Relaxed structures: In3Al2As4Sb

One point defect at a time was put into In3Al2As4Sb: As vacancy (site 2 of 4); As vacancy (site 4 of 4); In vacancy (site 2 of 3). The perfect cell has 30 atoms. Its lattice was held, and the atoms relaxed.

In3Al2As4Sb (Cm), relaxed in PBEsol (VASP):
{"group": "Cm", "cell": {"a": 7.355, "b": 4.247, "c": 17.627, "beta": 98.0}, "sites": [["Al", "2a", 0.0557, 0, 0.1669], ["Al", "2a", 0.4495, 0, 0.349], ["As", "2a", 0.099, 0.5, 0.7968], ["As", "2a", 0.198, 0, 0.5939], ["As", "2a", 0.2963, 0.5, 0.3895], ["As", "2a", 0.4025, 0, 0.2075], ["In", "2a", 0.1489, 0.5, 0.9463], ["In", "2a", 0.2482, 0, 0.7444], ["In", "2a", 0.347, 0.5, 0.5411], ["Sb", "2a", 0.005, 0, 0.0147]]}

A neutral As vacancy (site 2 of 4) in In3Al2As4Sb (Cm), 30-atom cell, relaxed in PBEsol (VASP):
29
Lattice="-6.3698 -3.6776 0 -6.3698 3.6776 0 2.1233 -1.2259 -17.4555" pbc="T T T"
Sb -6.39 -1.226 -17.23
Sb -2.133 -1.208 -17.23
Sb 1.984 -1.145 -17.232
Al -6.345 -1.242 -14.52
Al -2.097 -1.24 -14.52
Al -4.248 2.452 -14.51
As -4.223 -2.456 -13.759
As -6.354 1.208 -13.759
As -2.088 1.205 -13.802
Al -2.037 1.176 -11.287
Al -4.199 -2.504 -11.236
Al -6.301 1.211 -11.236
As -8.44 -0.061 -10.585
As -4.167 -0.015 -10.585
As 0.101 -0.058 -10.387
In -8.616 -0.499 -7.911
In -3.875 0.356 -7.911
In 0.273 -0.157 -7.562
As -2.085 -1.501 -7.14
As -6.113 -1.122 -7.14
In -4.545 2.624 -5.001
In -2.269 -1.195 -4.53
In -6.47 -1.115 -4.53
As -2.374 1.37 -3.848
As -4.391 -2.441 -3.6
As -6.451 1.346 -3.6
In -2.24 1.293 -1.201
In -4.304 -2.473 -0.992
In -6.38 1.287 -0.992

A neutral In vacancy (site 2 of 3) in In3Al2As4Sb (Cm), 30-atom cell, relaxed in PBEsol (VASP):
29
Lattice="-6.3698 -3.6776 0 -6.3698 3.6776 0 2.1233 -1.2259 -17.4555" pbc="T T T"
Sb -6.38 -1.229 -17.258
Sb -2.126 -1.216 -17.258
Sb -4.239 2.447 -17.25
Al -6.366 -1.221 -14.553
Al -2.126 -1.232 -14.553
Al -4.257 2.458 -14.542
As -4.249 -2.446 -13.809
As -6.376 1.225 -13.809
As -2.121 1.224 -13.824
Al -4.249 -2.45 -11.299
Al -6.372 1.227 -11.299
Al -2.126 1.228 -11.308
As -8.503 -0.005 -10.581
As -4.247 0.011 -10.581
As 0.006 -0.003 -10.578
In -8.608 -0.075 -7.881
In 0.117 -0.068 -7.877
In -4.24 0.137 -7.881
As -6.362 -1.225 -7.05
As -2.12 -1.233 -7.05
As -4.243 2.45 -6.6
In -6.362 -1.22 -4.39
In -2.124 -1.236 -4.39
As -4.249 -2.821 -3.762
As -6.051 1.413 -3.762
As -2.42 1.397 -3.764
In -4.253 -2.447 -1.187
In -6.377 1.229 -1.187
In -2.127 1.228 -1.183
